Computed properties of TaNi5 (C2/m)

TaNi5 was derived from TaPt5 (C2/m) by replacing Pt by Ni.

Method
r2SCAN: meta-GGA DFT, gave the structure
PBEsol: plane-wave DFT, relaxed for itself
MACE-MPA-0: machine-learned potential, relaxed for itself

Computing times, on virtual CPUs of a shared AMD EPYC server
Method | k-points | One run
r2SCAN | 11×11×7 | 75 s on 1 CPU
PBEsol | 11×11×7 | 62 s on 1 CPU
r2SCAN+rVV10 | 11×11×7 | 47 s on 1 CPU
MACE-MPA-0 | n/a | under 1 s on 1 CPU
One run is the wall time to compute the 6-atom cell from scratch, at fixed geometry with those k-points, plus any analysis of its bands, orbitals and charges, which differs between methods.

The properties listed below are for a state with no moment on Ni. The density of states is a broadened average over interpolated bands, and can be 20% or more from the value at the Fermi level itself.

Structure
The crystal is monoclinic (C2/m). Its primitive cell in JSON:
{"lattice_angstrom": [[4.4045, -0.0094, -0.0039], [2.9884, 3.2356, -0.0039], [-1.5213, -0.6639, 4.827]], "species": ["Ta", "Ni", "Ni", "Ni", "Ni", "Ni"], "fractional": [[0.0, 0.0, 0.0], [0.0, 0.0, 0.5], [0.3362, 0.3362, 0.1786], [0.6638, 0.6638, 0.8214], [0.3307, 0.3307, 0.6614], [0.6693, 0.6693, 0.3386]]}

Properties
Formation energy (eV/atom): r2SCAN gives −0.196, PBEsol gives −0.253, MACE-MPA-0 gives −0.236
Volume per atom (Å³): r2SCAN gives 11.48, PBEsol gives 11.39, MACE-MPA-0 gives 11.95
Bulk modulus (GPa): PBEsol gives 239, MACE-MPA-0 gives 209
Density of states at E_F (states/eV per atom): r2SCAN gives 0.78, PBEsol gives 0.80
Shear modulus (GPa): PBEsol gives 96, MACE-MPA-0 gives 84
Debye temperature from elasticity (K): PBEsol gives 428, MACE-MPA-0 gives 404

It has no band gap in r2SCAN, and the states at the Fermi level are mainly Ni d.

Stability
At 0 K, r2SCAN finds no imaginary vibration at the zone centre.